SnTeH2 (R-3m)

This crystal was built from HfSeH2 (R-3m) by replacing Se by Te, then replacing Hf by Sn.

How was it computed?
The geometry is from r2SCAN+rVV10 (our DFT code, 500 eV cutoff) under symmetry constraints. Values from rVV10 (our DFT code) and optB88-vdW (VASP) follow a separate relaxation.

Computing times, on virtual CPUs of a shared AMD EPYC server
Method | k-points | One run
r2SCAN+rVV10 (our DFT code) | 12×12×12 | 93 s on 1 CPU
r2SCAN+rVV10 (VASP) | 12×12×12 | not given
rVV10 (our DFT code) | 12×12×12 | 59 s on 1 CPU
optB88-vdW (VASP) | 12×12×12 | not given
TM (VASP) | 12×12×12 | not given
rSCAN (VASP) | 12×12×12 | not given
HSE06 (our DFT code) | 7×7×7 | 42 s on 4 CPUs
One run is the wall time to compute the 8-atom cell from scratch, at fixed geometry with those k-points, plus any analysis of its bands, orbitals and charges, which differs between methods.

A machine-learned potential finds that this structure, once disturbed, distorts and gains at least 98 meV per atom. The density of states is a broadened average over interpolated bands, and can be 20% or more from the value at the Fermi level itself.

Where are the atoms?
The crystal is trigonal (R-3m). Its primitive cell in POSCAR format:
SnTeH2
1.0
1.8946 -3.2816 0
1.8946 3.2816 0
-1.8946 1.0939 10.3952
H Te Sn
4 2 2
Direct
0.3579 0.179 0.5369
0.6421 0.821 0.4631
0.9091 0.4545 0.3636
0.0909 0.5455 0.6364
0.5957 0.2978 0.8935
0.4043 0.7022 0.1065
0.2366 0.1183 0.3549
0.7634 0.8817 0.6451

What is known of its stability?
At 0 K, r2SCAN+rVV10 finds it unstable, with imaginary vibration at the zone centre (down to 435i cm⁻¹). In r2SCAN+rVV10 it is unstable against its elements.

What does the calculation predict?
Property | Method and value
Formation energy (eV/atom) | r2SCAN+rVV10 gives 0.439, rVV10 gives 0.399, optB88-vdW gives 0.399
Volume per atom (Å³) | r2SCAN+rVV10 gives 16.16, rVV10 gives 17.68, optB88-vdW gives 17.06
Density of states at E_F (states/eV per atom) | r2SCAN+rVV10 gives 0.38, rVV10 gives 0.38, optB88-vdW gives 0.38
Highest phonon at Γ (cm⁻¹) | r2SCAN+rVV10 gives 1119, rVV10 gives 1061

It has no band gap in r2SCAN+rVV10, and the states at the Fermi level are mainly Te p.